Computed properties of Ba8ZnGa2 (C2/m)

The starting structure is a calculated one from the Alexandria database (agm003530613).

How was it computed?
We optimised the atoms and lattice with plane-wave PBEsol, keeping the symmetry. We then ran the hybrid HSE06 on the result. For comparison we relaxed it with the machine-learned potential PET-MAD-S 1.6 and r2SCAN.

Computing times, on virtual CPUs of a shared AMD EPYC server
Method | k-points | One run
PBEsol | 6×4×6 | 1.8 min on 1 CPU
r2SCAN | 6×4×6 | 55 s on 2 CPUs
HSE06 | 6×4×6 | 2.7 min on 12 CPUs
HSEsol | 6×4×6 | 60 s on 12 CPUs
PET-MAD-S 1.6 | n/a | under 1 s on 1 CPU
One run is the wall time to compute the 11-atom cell from scratch, at fixed geometry with those k-points, plus any analysis of its bands, orbitals and charges, which differs between methods.

HSE06 tends to make a metal's bands too wide and its moments too large, so a GGA is often nearer to measurement. The density of states is a broadened average over interpolated bands, and can be 20% or more from the value at the Fermi level itself.

Where are the atoms?
The crystal is monoclinic (C2/m). Its primitive cell in POSCAR format:
Ba8ZnGa2
1.0
0 5.7099 0
-2.2611 0 7.5268
10.2171 -2.8549 0.0073
Zn Ga Ba
1 2 8
Direct
0 0 0
0.3123 0.2881 0.6245
0.6877 0.7119 0.3755
0.0978 0.4421 0.1956
0.9022 0.5579 0.8044
0.1651 0.9618 0.3302
0.8349 0.0382 0.6698
0.2958 0.6921 0.5917
0.7042 0.3079 0.4083
0.4663 0.205 0.9326
0.5337 0.795 0.0674

What does the calculation predict?
Property | PBEsol | HSE06 | PET-MAD-S 1.6 | r2SCAN
Formation energy (eV/atom) | −0.173 | n/a | −0.216 | −0.201
Volume per atom (Å³) | 39.93 | n/a | 43.45 | 43.38
Bulk modulus (GPa) | 15 | n/a | 13 | 14
Density of states within 0.4 eV of E_F (states/eV per atom) | 1.02 | 0.76 | n/a | 0.95
Shear modulus (GPa) | 9 | n/a | 7 | 8
Debye temperature from elasticity (K) | 134 | n/a | 120 | 128

It has no band gap in PBEsol. It has none in HSE06 or HSEsol either.

What is known of its stability?
At 0 K, PBEsol finds no imaginary vibration at the zone centre.